Relaxed structures: Ga2SSeTe

In Ga2SSeTe, one Se atom in 6 was replaced by As or Br. All runs used one cell of 30 atoms, in which the atoms and the lattice relaxed.

As substituting for Se in Ga2SSeTe (Cc), 1 in 6, relaxed in r2SCAN (VASP):
30
Lattice="-3.984 -0.0006 6.59 7.8304 0.0667 6.6012 -5.8474 10.2931 0.0298" pbc="T T T"
S -3.719 7.54 2.428
Se 0.103 0.6 2.487
Te -1.691 3.999 2.593
Ga -1.949 6.529 3.305
Ga -3.841 9.587 3.312
S 0.186 2.864 5.747
S -5.698 6.277 5.708
Se 4.106 2.919 5.784
Se -1.81 6.28 5.774
As -7.702 9.666 5.842
S 0.139 9.76 5.782
Te -3.675 2.821 5.882
Te 2.247 6.388 5.887
Te -3.636 9.795 5.923
Ga -3.977 0.264 6.63
Ga -0.039 0.794 6.584
Ga 1.968 3.85 6.615
Ga -5.85 4.225 6.575
Ga -3.918 7.275 6.607
Ga 0.033 7.686 6.571
S 4.094 0.663 8.974
S -1.838 4.06 9.051
Se 2.103 4.09 9.082
Se -3.803 7.487 9.077
Te 0.243 0.591 9.202
Te 0.249 7.459 9.173
Ga 3.955 2.686 9.867
Ga -0.021 3.11 9.896
Ga -1.921 6.126 9.863
Ga -0.016 9.973 10.02

As substituting for Se in Ga2SSeTe (Cc), 1 in 6, relaxed in PBEsol (GPAW):
30
Lattice="-3.9374 0.0082 6.556 7.681 0.069 6.5321 -5.7555 10.1475 0.0577" pbc="T T T"
S -3.743 7.409 2.405
Se 0.073 0.675 2.493
Te -1.594 3.903 2.583
Ga -1.933 6.416 3.29
Ga -3.787 9.478 3.309
S 0.08 2.862 5.689
S -5.708 6.262 5.677
S 0.041 9.678 5.728
Se 4.016 2.804 5.755
Se -1.805 6.111 5.763
Te 2.27 6.35 5.844
Te -3.554 2.831 5.86
As -7.593 9.359 5.889
Te -3.515 9.722 5.906
Ga -0.072 0.758 6.527
Ga -5.757 4.171 6.538
Ga 0.015 7.577 6.52
Ga -3.915 0.285 6.594
Ga 1.905 3.823 6.567
Ga -3.87 7.213 6.574
S 3.927 0.62 8.879
S -1.925 3.967 8.986
Se 2.035 4.129 9.035
Te 0.295 0.551 9.134
Te 0.297 7.322 9.108
Se -3.772 7.479 9.05
Ga 3.863 2.668 9.788
Ga -0.056 3.054 9.83
Ga -1.909 6.063 9.794
Ga -0.065 9.809 9.998

Br substituting for Se in Ga2SSeTe (Cc), 1 in 6, relaxed in r2SCAN (VASP):
30
Lattice="-4.1061 -0.0121 6.6015 7.9583 0.0664 6.5473 -5.9624 10.3248 0.0501" pbc="T T T"
S -3.793 7.533 2.446
Se 0.125 0.619 2.488
Te -1.774 3.984 2.599
Ga -2.026 6.51 3.322
Ga -3.934 9.586 3.292
S 0.275 2.906 5.706
Se 4.169 3 5.748
Br -7.621 9.889 5.714
Se -1.943 6.19 5.795
S -5.883 6.333 5.782
S -0.214 9.712 5.841
Te -3.864 2.79 5.937
Te 2.19 6.482 5.902
Te -3.578 9.758 5.918
Ga 7.76 0.222 6.46
Ga 0.31 0.866 6.565
Ga 2.035 3.93 6.593
Ga -5.972 4.25 6.571
Ga -4.041 7.236 6.623
Ga -0.118 7.624 6.566
S -1.87 4.121 9.02
S 4.056 0.608 9.138
Se 2.107 4.07 9.068
Se -3.977 7.464 9.101
Te 0.143 0.607 9.177
Te 0.163 7.425 9.193
Ga 0.03 9.991 9.665
Ga 3.998 2.723 9.879
Ga -0.064 3.149 9.874
Ga -2.071 6.154 9.9

Br substituting for Se in Ga2SSeTe (Cc), 1 in 6, relaxed in PBEsol (GPAW):
30
Lattice="-4.0623 -0.0011 6.563 7.8065 0.0477 6.4676 -5.8906 10.2144 0.072" pbc="T T T"
S -3.835 7.397 2.423
Se 0.113 0.697 2.489
Te -1.683 3.894 2.599
Ga -2.012 6.417 3.303
Ga -3.876 9.486 3.259
S 0.151 2.912 5.65
Se 4.057 2.862 5.708
S -5.895 6.293 5.744
Br -7.646 9.76 5.717
Se -1.944 6.049 5.778
S -0.282 9.629 5.805
Te -3.746 2.814 5.91
Te 2.219 6.438 5.85
Te -3.481 9.683 5.875
Ga 7.617 0.276 6.423
Ga 0.279 0.833 6.49
Ga 1.961 3.899 6.536
Ga -5.911 4.189 6.546
Ga -0.111 7.501 6.515
Ga -4.01 7.182 6.581
S -1.967 4.029 8.931
S 3.84 0.551 9.024
Se 2.025 4.113 9.017
Te 0.207 0.56 9.11
Te 0.208 7.29 9.132
Se -3.954 7.47 9.062
Ga -0.064 9.851 9.549
Ga 3.89 2.691 9.769
Ga -0.113 3.087 9.786
Ga -2.068 6.092 9.818
